Crystal record: Ba3Au3In6Si2Ge (Fmm2)

This crystal was built from BaAuIn2Ge (I4mm) by replacing 66.7% of the Ge by Si in an ordered pattern.

How was it computed?
Structure relaxed by r2SCAN in the program VASP. Relaxed separately: PBEsol (GPAW) and the machine-learned potential PET-OMat-S.

Computing times, on virtual CPUs of a shared Intel Xeon server
Method | k-points | One run
r2SCAN (VASP) | 6×6×6 | not given
PBEsol (GPAW) | 6×6×6 | 7.7 min on 8 CPUs
PET-OMat-S | n/a | under 1 s on 1 CPU
One run is the wall time to compute the 15-atom cell from scratch, at fixed geometry with those k-points, plus any analysis of its bands, orbitals and charges, which differs between methods.

The density of states is a broadened average over interpolated bands, and can be 20% or more from the value at the Fermi level itself. The k-mesh alone can make changes of about 3% in the density of states, so its trend here is hardly resolved.

Where are the atoms?
Orthorhombic, Fmm2 (No. 42), with a = 6.622 Å, b = 19.862 Å, c = 11.624 Å
Si 8c (0, 0.3329, 0.2651)
Ge 4a (0, 0, 0.2654)
In 16e (0.251, 0.0850, 0.4133), 8b (1/4, 1/4, 0.4126)
Ba 8c (0, 0.1666, 0.1669), 4a (0, 0, 0.6668)
Au 4a (0, 0, 0.0444), 8c (0, 0.3327, 0.0532)

What does the calculation predict?
Property | Method and value
Formation energy (eV/atom) | r2SCAN gives −0.563, PBEsol gives −0.518, PET-OMat-S gives −0.482
Volume per atom (Å³) | r2SCAN gives 25.48, PBEsol gives 24.69, PET-OMat-S gives 26.24
Bulk modulus (GPa) | PET-OMat-S gives 49
Density of states within 0.4 eV of E_F (states/eV per atom) | r2SCAN gives 0.33, PBEsol gives 0.36

It has no band gap in r2SCAN.

What is known of its stability?
At 0 K, PET-OMat-S finds no imaginary vibration in a supercell of 60 atoms.